Relaxed structures: Mg4Pd5Bi4

One point defect at a time was put into Mg4Pd5Bi4: Mg vacancy (11-fold site); Bi vacancy (site 4 of 4); Mg interstitial. The perfect cell has 52 atoms. Its lattice was held, and the atoms relaxed.

A neutral Mg vacancy (11-fold site) in Mg4Pd5Bi4 (R3m), 52-atom cell, relaxed in r2SCAN:
{"group": "R3m", "cell": {"a": 9.23, "c": 44.867}, "sites": [["Bi", "3a", 0, 0, 0.1227], ["Bi", "3a", 0, 0, 0.3727], ["Bi", "3a", 0, 0, 0.6227], ["Bi", "3a", 0, 0, 0.8702], ["Bi", "9b", 0.0014, 0.5007, 0.871], ["Bi", "9b", 0.0128, 0.5064, 0.6264], ["Bi", "9b", 0.1668, 0.3336, 0.4556], ["Bi", "9b", 0.17, 0.3399, 0.7057], ["Mg", "3a", 0, 0, 0.2463], ["Mg", "3a", 0, 0, 0.496], ["Mg", "3a", 0, 0, 0.7453], ["Mg", "9b", 0.0006, 0.5003, 0], ["Mg", "9b", 0.0018, 0.5009, 0.2457], ["Mg", "9b", 0.1667, 0.3334, 0.8299], ["Mg", "9b", 0.1671, 0.3342, 0.0801], ["Pd", "3a", 0, 0, 0.0613], ["Pd", "3a", 0, 0, 0.3092], ["Pd", "3a", 0, 0, 0.5592], ["Pd", "3a", 0, 0, 0.8082], ["Pd", "3a", 0, 0, 0.9316], ["Pd", "9b", 0.0003, 0.5002, 0.8088], ["Pd", "9b", 0.0005, 0.5002, 0.5619], ["Pd", "9b", 0.0103, 0.5052, 0.9351], ["Pd", "9b", 0.0131, 0.5065, 0.3104], ["Pd", "9b", 0.1675, 0.335, 0.3933]]}

A neutral Mg vacancy (11-fold site) in Mg4Pd5Bi4 (R3m), 52-atom cell, relaxed in PBEsol:
{"group": "R3m", "cell": {"a": 9.185, "c": 44.626}, "sites": [["Bi", "3a", 0, 0, 0.1227], ["Bi", "3a", 0, 0, 0.3726], ["Bi", "3a", 0, 0, 0.6227], ["Bi", "3a", 0, 0, 0.8703], ["Bi", "9b", 0.0016, 0.5008, 0.8711], ["Bi", "9b", 0.0128, 0.5064, 0.6267], ["Bi", "9b", 0.1669, 0.3337, 0.4556], ["Bi", "9b", 0.1705, 0.341, 0.7055], ["Mg", "3a", 0, 0, 0.2463], ["Mg", "3a", 0, 0, 0.4962], ["Mg", "3a", 0, 0, 0.7452], ["Mg", "9b", 0, 0.5, 0.4968], ["Mg", "9b", 0.0002, 0.5001, 0.9997], ["Mg", "9b", 0.0017, 0.5009, 0.2458], ["Mg", "9b", 0.1672, 0.3343, 0.0801], ["Pd", "3a", 0, 0, 0.0611], ["Pd", "3a", 0, 0, 0.3089], ["Pd", "3a", 0, 0, 0.5594], ["Pd", "3a", 0, 0, 0.8082], ["Pd", "3a", 0, 0, 0.932], ["Pd", "9b", 0.0003, 0.5001, 0.8088], ["Pd", "9b", 0.0003, 0.5002, 0.5622], ["Pd", "9b", 0.0096, 0.5048, 0.9352], ["Pd", "9b", 0.0123, 0.5062, 0.31], ["Pd", "9b", 0.1675, 0.3351, 0.3933]]}

A neutral Bi vacancy (site 4 of 4) in Mg4Pd5Bi4 (R3m), 52-atom cell, relaxed in r2SCAN:
{"group": "R3m", "cell": {"a": 9.23, "c": 44.867}, "sites": [["Bi", "3a", 0, 0, 0.1234], ["Bi", "3a", 0, 0, 0.6239], ["Bi", "3a", 0, 0, 0.8726], ["Bi", "9b", 0, 0.5, 0.8737], ["Bi", "9b", 0.0114, 0.5057, 0.1237], ["Bi", "9b", 0.1671, 0.3342, 0.704], ["Bi", "9b", 0.1672, 0.3344, 0.9569], ["Mg", "3a", 0, 0, 0.247], ["Mg", "3a", 0, 0, 0.4999], ["Mg", "3a", 0, 0, 0.7463], ["Mg", "3a", 0, 0, 0.9963], ["Mg", "9b", 0.0008, 0.5004, 0.2473], ["Mg", "9b", 0.0038, 0.5019, 0.4999], ["Mg", "9b", 0.0081, 0.504, 0.998], ["Mg", "9b", 0.1706, 0.3411, 0.0761], ["Pd", "3a", 0, 0, 0.0608], ["Pd", "3a", 0, 0, 0.3079], ["Pd", "3a", 0, 0, 0.4264], ["Pd", "3a", 0, 0, 0.5607], ["Pd", "3a", 0, 0, 0.809], ["Pd", "9b", 0.0001, 0.5001, 0.4356], ["Pd", "9b", 0.0003, 0.5002, 0.5608], ["Pd", "9b", 0.0005, 0.5003, 0.3086], ["Pd", "9b", 0.0041, 0.5021, 0.8116], ["Pd", "9b", 0.172, 0.344, 0.3945]]}

A neutral Bi vacancy (site 4 of 4) in Mg4Pd5Bi4 (R3m), 52-atom cell, relaxed in PBEsol:
{"group": "R3m", "cell": {"a": 9.185, "c": 44.626}, "sites": [["Bi", "3a", 0, 0, 0.1232], ["Bi", "3a", 0, 0, 0.6238], ["Bi", "3a", 0, 0, 0.8729], ["Bi", "9b", 0.0061, 0.503, 0.1244], ["Bi", "9b", 0.1668, 0.3336, 0.2065], ["Bi", "9b", 0.1668, 0.3336, 0.7039], ["Bi", "9b", 0.167, 0.3341, 0.9566], ["Mg", "3a", 0, 0, 0.2467], ["Mg", "3a", 0, 0, 0.4992], ["Mg", "3a", 0, 0, 0.7466], ["Mg", "3a", 0, 0, 0.9963], ["Mg", "9b", 0.0013, 0.5006, 0.2472], ["Mg", "9b", 0.0014, 0.5007, 0.4996], ["Mg", "9b", 0.0124, 0.5062, 0.9987], ["Mg", "9b", 0.1723, 0.3447, 0.0761], ["Pd", "3a", 0, 0, 0.0609], ["Pd", "3a", 0, 0, 0.3077], ["Pd", "3a", 0, 0, 0.4304], ["Pd", "3a", 0, 0, 0.5604], ["Pd", "3a", 0, 0, 0.8097], ["Pd", "9b", 0.0008, 0.5004, 0.3087], ["Pd", "9b", 0.0034, 0.5017, 0.8105], ["Pd", "9b", 0.1667, 0.3334, 0.8939], ["Pd", "9b", 0.1674, 0.3348, 0.7681], ["Pd", "9b", 0.1726, 0.3451, 0.3953]]}

A neutral Mg interstitial in Mg4Pd5Bi4 (R3m), 52-atom cell, relaxed in r2SCAN:
{"group": "R3m", "cell": {"a": 9.23, "c": 44.867}, "sites": [["Bi", "3a", 0, 0, 0.1231], ["Bi", "3a", 0, 0, 0.3693], ["Bi", "3a", 0, 0, 0.6247], ["Bi", "3a", 0, 0, 0.8711], ["Bi", "9b", 0.0003, 0.5002, 0.8705], ["Bi", "9b", 0.0033, 0.5016, 0.6244], ["Bi", "9b", 0.0041, 0.502, 0.3735], ["Bi", "9b", 0.1731, 0.3463, 0.4568], ["Mg", "3a", 0, 0, 0.2448], ["Mg", "3a", 0, 0, 0.4346], ["Mg", "3a", 0, 0, 0.501], ["Mg", "3a", 0, 0, 0.746], ["Mg", "3a", 0, 0, 0.9998], ["Mg", "9b", 0.0007, 0.5004, 0.2458], ["Mg", "9b", 0.0189, 0.5095, 0.7456], ["Mg", "9b", 0.1682, 0.3364, 0.3331], ["Mg", "9b", 0.1703, 0.3406, 0.8304], ["Pd", "3a", 0, 0, 0.0594], ["Pd", "3a", 0, 0, 0.3075], ["Pd", "3a", 0, 0, 0.5619], ["Pd", "3a", 0, 0, 0.8104], ["Pd", "3a", 0, 0, 0.9336], ["Pd", "9b", 0.0006, 0.5003, 0.3115], ["Pd", "9b", 0.0017, 0.5009, 0.9342], ["Pd", "9b", 0.0108, 0.5054, 0.0614], ["Pd", "9b", 0.1667, 0.3334, 0.8938], ["Pd", "9b", 0.1714, 0.3428, 0.1408]]}

A neutral Mg interstitial in Mg4Pd5Bi4 (R3m), 52-atom cell, relaxed in PBEsol:
{"group": "R3m", "cell": {"a": 9.185, "c": 44.626}, "sites": [["Bi", "3a", 0, 0, 0.1231], ["Bi", "3a", 0, 0, 0.3691], ["Bi", "3a", 0, 0, 0.6248], ["Bi", "3a", 0, 0, 0.8712], ["Bi", "9b", 0.0002, 0.5001, 0.8705], ["Bi", "9b", 0.0031, 0.5015, 0.6246], ["Bi", "9b", 0.0042, 0.5021, 0.3733], ["Bi", "9b", 0.1734, 0.3469, 0.4568], ["Mg", "3a", 0, 0, 0.2447], ["Mg", "3a", 0, 0, 0.4346], ["Mg", "3a", 0, 0, 0.5009], ["Mg", "3a", 0, 0, 0.746], ["Mg", "3a", 0, 0, 0.9996], ["Mg", "9b", 0.0007, 0.5004, 0.2459], ["Mg", "9b", 0.0184, 0.5092, 0.7455], ["Mg", "9b", 0.1681, 0.3362, 0.3329], ["Mg", "9b", 0.1703, 0.3406, 0.8306], ["Pd", "3a", 0, 0, 0.0594], ["Pd", "3a", 0, 0, 0.3072], ["Pd", "3a", 0, 0, 0.5621], ["Pd", "3a", 0, 0, 0.8105], ["Pd", "3a", 0, 0, 0.9338], ["Pd", "9b", 0.0006, 0.5003, 0.3111], ["Pd", "9b", 0.0018, 0.5009, 0.9342], ["Pd", "9b", 0.0107, 0.5054, 0.0613], ["Pd", "9b", 0.1667, 0.3334, 0.8942], ["Pd", "9b", 0.1715, 0.3429, 0.1408]]}
